Crystal record: Ba2IrAuCd4 (Amm2)

This crystal was modelled from Ba2IrCuAl4 (Amm2) by replacing Al by Cd, then replacing Cu by Au.

PBEsol: plane-wave DFT (VASP), gave the structure
SevenNet-l3i5: machine-learned potential, relaxed for itself

Computing times, on virtual CPUs of a shared AMD EPYC server
Method | k-points | One run
PBEsol (VASP) | 5×9×9 | 2.1 min on 8 CPUs
r2SCAN (VASP) | 5×9×9 | 14 min on 8 CPUs
SevenNet-l3i5 | n/a | under 1 s on 1 CPU
One run is the wall time to compute the 8-atom cell from scratch, at fixed geometry with those k-points, plus any analysis of its bands, orbitals and charges, which differs between methods.

The density of states is a broadened average over interpolated bands, and can be 20% or more from the value at the Fermi level itself.

Property | PBEsol | SevenNet-l3i5
Formation energy (eV/atom) | −0.311 | −0.350
Volume per atom (Å³) | 25.37 | 28.25
Bulk modulus (GPa) | n/a | 31
Density of states at E_F (states/eV per atom) | 0.51 | n/a

It has no band gap in PBEsol.

At 0 K, SevenNet-l3i5 finds no imaginary vibration in a supercell of 64 atoms.

The crystal is orthorhombic (Amm2). Its primitive cell in fractional coordinates:
a, b, c = 8.189, 5.942, 5.942 Å; α, β, γ = 44.59°, 90°, 90°
Cd 0.1861 0.6974 0.6974
Cd 0.8139 0.6974 0.6974
Cd 0.2963 0.3878 0.3878
Cd 0.7037 0.3878 0.3878
Au 0.5 0.8213 0.8213
Ba 0 0.9852 0.9852
Ba 0.5 0.1054 0.1054
Ir 0 0.2612 0.2612